Relaxed structures: RhCuF8

Films of RhCuF8 with (100) faces were cut to different thicknesses. Each has the bulk's composition, and bare surfaces. Indices refer to the conventional cell of the ordered crystal (Imm2). The in-plane lattice was held at the bulk's, and all atoms relaxed.

The (100) surface of RhCuF8 (Imm2), 6.2 Å film, spin-polarized, relaxed in LDA:
20
Lattice="6.9788 0 0 0 5.2658 0 0 0 18.5747" pbc="T T F"
F 0 1.498 6.441
F 0 3.952 6.483
Cu 0 2.706 7.652
F 2.16 5.155 7.719
F 4.819 5.155 7.719
F 2.196 2.595 7.786
F 4.783 2.595 7.786
Rh 3.489 3.928 7.89
F 0 1.229 8.824
F 0 3.812 8.967
F 3.489 1.179 9.607
F 3.489 3.862 9.75
Rh 0 1.295 10.684
F 1.294 5.228 10.789
F 5.685 5.228 10.789
Cu 3.489 0.073 10.923
F 1.33 2.522 10.855
F 5.649 2.522 10.855
F 3.489 1.319 12.091
F 3.489 4.131 12.134

The (100) surface of RhCuF8 (Imm2), 9.3 Å film, spin-polarized, relaxed in LDA:
30
Lattice="6.9788 0 0 0 5.2658 0 0 0 21.6898" pbc="T T F"
F 0 3.807 6.449
F 0 1.371 6.504
F 2.18 5.159 7.389
F 4.799 5.159 7.389
F 2.22 2.594 7.592
F 4.759 2.594 7.592
Rh 3.489 3.932 7.64
Cu 0 2.614 7.675
F 0 1.258 8.942
F 0 3.814 8.907
F 3.489 1.334 9.585
F 3.489 4.079 9.633
F 1.301 0.009 10.845
F 5.677 0.009 10.845
Cu 3.489 0.154 10.845
Rh 0 1.34 10.845
F 1.333 2.57 10.845
F 5.646 2.57 10.845
F 3.489 1.334 12.104
F 3.489 4.079 12.057
F 0 1.258 12.748
F 0 3.814 12.782
Cu 0 2.614 14.015
Rh 3.489 3.932 14.05
F 2.22 2.594 14.098
F 4.759 2.594 14.098
F 2.18 5.159 14.301
F 4.799 5.159 14.301
F 0 1.371 15.186
F 0 3.807 15.24
